Crystal record: KOsF6 (Fm-3m)

KOsF6 was built from NaRuF6 (Fm-3m) by replacing Na by K, then replacing Ru by Os.

Method
The geometry is from HSE06 (our DFT code, 420 eV cutoff) under symmetry constraints. Values from r2SCAN (our DFT code) and the machine-learned potential PET-OMat-S follow a separate relaxation.

Computing times, on virtual CPUs of a shared AMD EPYC server
Method | k-points | One run
HSE06 (our DFT code) | 5×5×5 | 47 s on 4 CPUs
r2SCAN (our DFT code) | 5×5×5 | 32 s on 1 CPU
r2SCAN+rVV10 (our DFT code) | 5×5×5 | 23 s on 1 CPU
MVS (VASP) | 5×5×5 | not given
revPBE0 (our DFT code) | 3×3×3 | 52 s on 1 CPU
PET-OMat-S | n/a | under 1 s on 1 CPU
One run is the wall time to compute the 8-atom cell from scratch, at fixed geometry with those k-points, plus any analysis of its bands, orbitals and charges, which differs between methods. Semilocal runs correct the energies, forces and stresses of revPBE0 (our DFT code) for a coarse k-mesh, and a single run's time leaves them out.

Spin-orbit coupling is left out of the properties listed below, though the crystal holds Os. Bulk KOsF6 was computed with parallel spins. At its relaxed geometry under PBEsol, the lower of two antiparallel starts ends within 15 meV per magnetic atom, so the true order is left open.

Structure
{"space_group": "Fm-3m (No. 225)", "abc_angstrom": [9.096, 9.096, 9.096], "angles": [90, 90, 90], "sites": [["F", "24e", 0, 0, 0.2935], ["K", "4a", 0, 0, 0], ["Os", "4b", 0, 0, 0.5]]}

K has 6 F at 2.67 Å; Os has 6 F at 1.88 Å.

Properties
Property | HSE06 | r2SCAN | PET-OMat-S
Band gap (eV) | 3.77 | 2.22 | n/a
Formation energy (eV/atom) | −2.307 | −2.382 | n/a
Spin moment per atom (μB) | 0.38 | 0.38 | n/a
Volume per atom (Å³) | 23.52 | 23.10 | 24.12
Bulk modulus (GPa) | n/a | n/a | 15
Shear modulus (GPa) | n/a | n/a | 5

LDA in the program GPAW disagrees on the volume per atom, giving 20.92 Å³.

Experiment
A sample of this composition has been made, with a cell that fits R-3 (quoted by Mazej et al., 2007).

Stability
At 0 K, HSE06 finds no imaginary vibration at the zone centre, though r2SCAN finds a vibration that is very soft or unstable.